Relaxed structures: AgAlS2

Biaxial strain was applied to AgAlS2 in the (001) plane. Positive strain is tensile. The atoms and the rest of the lattice relaxed, so that the only stress is the imposed one.

AgAlS2 (I-42d), relaxed in PBEsol+D3(BJ) (SIESTA):
{"group": "I-42d", "cell": {"a": 5.615, "c": 10.33}, "sites": [["Ag", "4a", 0, 0, 0], ["Al", "4b", 0, 0, 0.5], ["S", "8d", 0.2142, 0.75, 0.625]]}

AgAlS2 (I-42d), -1.2% biaxial strain in the (001) plane, relaxed in r2SCAN (VASP):
{"group": "I-42d", "cell": {"a": 5.654, "c": 10.52}, "sites": [["Ag", "4a", 0, 0, 0], ["Al", "4b", 0, 0, 0.5], ["S", "8d", 0.2056, 0.75, 0.625]]}

AgAlS2 (I-42d), -1.2% biaxial strain in the (001) plane, relaxed in PBEsol (VASP):
{"group": "I-42d", "cell": {"a": 5.56, "c": 10.628}, "sites": [["Ag", "4a", 0, 0, 0], ["Al", "4b", 0, 0, 0.5], ["S", "8d", 0.2133, 0.75, 0.625]]}

AgAlS2 (I-42d), -1.2% biaxial strain in the (001) plane, relaxed in HSE06 (VASP):
{"group": "I-42d", "cell": {"a": 5.669, "c": 10.553}, "sites": [["Ag", "4a", 0, 0, 0], ["Al", "4b", 0, 0, 0.5], ["S", "8d", 0.2042, 0.75, 0.625]]}

AgAlS2 (I-42d), -1.2% biaxial strain in the (001) plane, relaxed in PBEsol+D3(BJ) (SIESTA):
{"group": "I-42d", "cell": {"a": 5.548, "c": 10.522}, "sites": [["Ag", "4a", 0, 0, 0], ["Al", "4b", 0, 0, 0.5], ["S", "8d", 0.2147, 0.75, 0.625]]}

AgAlS2 (I-42d), +1.2% biaxial strain in the (001) plane, relaxed in r2SCAN (VASP):
{"group": "I-42d", "cell": {"a": 5.792, "c": 10.155}, "sites": [["Ag", "4a", 0, 0, 0], ["Al", "4b", 0, 0, 0.5], ["S", "8d", 0.2039, 0.75, 0.625]]}

AgAlS2 (I-42d), +1.2% biaxial strain in the (001) plane, relaxed in PBEsol (VASP):
{"group": "I-42d", "cell": {"a": 5.695, "c": 10.26}, "sites": [["Ag", "4a", 0, 0, 0], ["Al", "4b", 0, 0, 0.5], ["S", "8d", 0.2121, 0.75, 0.625]]}

AgAlS2 (I-42d), +1.2% biaxial strain in the (001) plane, relaxed in HSE06 (VASP):
{"group": "I-42d", "cell": {"a": 5.807, "c": 10.201}, "sites": [["Ag", "4a", 0, 0, 0], ["Al", "4b", 0, 0, 0.5], ["S", "8d", 0.2024, 0.75, 0.625]]}

AgAlS2 (I-42d), +1.2% biaxial strain in the (001) plane, relaxed in PBEsol+D3(BJ) (SIESTA):
{"group": "I-42d", "cell": {"a": 5.683, "c": 10.131}, "sites": [["Ag", "4a", 0, 0, 0], ["Al", "4b", 0, 0, 0.5], ["S", "8d", 0.2137, 0.75, 0.625]]}

AgAlS2 (I-42d), +2.4% biaxial strain in the (001) plane, relaxed in r2SCAN (VASP):
{"group": "I-42d", "cell": {"a": 5.86, "c": 9.968}, "sites": [["Ag", "4a", 0, 0, 0], ["Al", "4b", 0, 0, 0.5], ["S", "8d", 0.2031, 0.75, 0.625]]}

AgAlS2 (I-42d), +2.4% biaxial strain in the (001) plane, relaxed in PBEsol (VASP):
{"group": "I-42d", "cell": {"a": 5.762, "c": 10.071}, "sites": [["Ag", "4a", 0, 0, 0], ["Al", "4b", 0, 0, 0.5], ["S", "8d", 0.2115, 0.75, 0.625]]}

AgAlS2 (I-42d), +2.4% biaxial strain in the (001) plane, relaxed in HSE06 (VASP):
{"group": "I-42d", "cell": {"a": 5.876, "c": 10.02}, "sites": [["Ag", "4a", 0, 0, 0], ["Al", "4b", 0, 0, 0.5], ["S", "8d", 0.2014, 0.75, 0.625]]}

AgAlS2 (I-42d), +2.4% biaxial strain in the (001) plane, relaxed in PBEsol+D3(BJ) (SIESTA):
{"group": "I-42d", "cell": {"a": 5.75, "c": 9.928}, "sites": [["Ag", "4a", 0, 0, 0], ["Al", "4b", 0, 0, 0.5], ["S", "8d", 0.2131, 0.75, 0.625]]}

AgAlS2 (I-42d), +2.4% biaxial strain in the (001) plane, other dimensions held, relaxed in r2SCAN (VASP):
{"group": "I-42d", "cell": {"a": 5.86, "c": 10.34}, "sites": [["Ag", "4a", 0, 0, 0], ["Al", "4b", 0, 0, 0.5], ["S", "8d", 0.2011, 0.75, 0.625]]}

AgAlS2 (I-42d), +2.4% biaxial strain in the (001) plane, other dimensions held, relaxed in PBEsol (VASP):
{"group": "I-42d", "cell": {"a": 5.762, "c": 10.446}, "sites": [["Ag", "4a", 0, 0, 0], ["Al", "4b", 0, 0, 0.5], ["S", "8d", 0.2099, 0.75, 0.625]]}

AgAlS2 (I-42d), +2.4% biaxial strain in the (001) plane, other dimensions held, relaxed in HSE06 (VASP):
{"group": "I-42d", "cell": {"a": 5.876, "c": 10.379}, "sites": [["Ag", "4a", 0, 0, 0], ["Al", "4b", 0, 0, 0.5], ["S", "8d", 0.1993, 0.75, 0.625]]}

AgAlS2 (I-42d), +2.4% biaxial strain in the (001) plane, other dimensions held, relaxed in PBEsol+D3(BJ) (SIESTA):
{"group": "I-42d", "cell": {"a": 5.75, "c": 10.329}, "sites": [["Ag", "4a", 0, 0, 0], ["Al", "4b", 0, 0, 0.5], ["S", "8d", 0.2117, 0.75, 0.625]]}
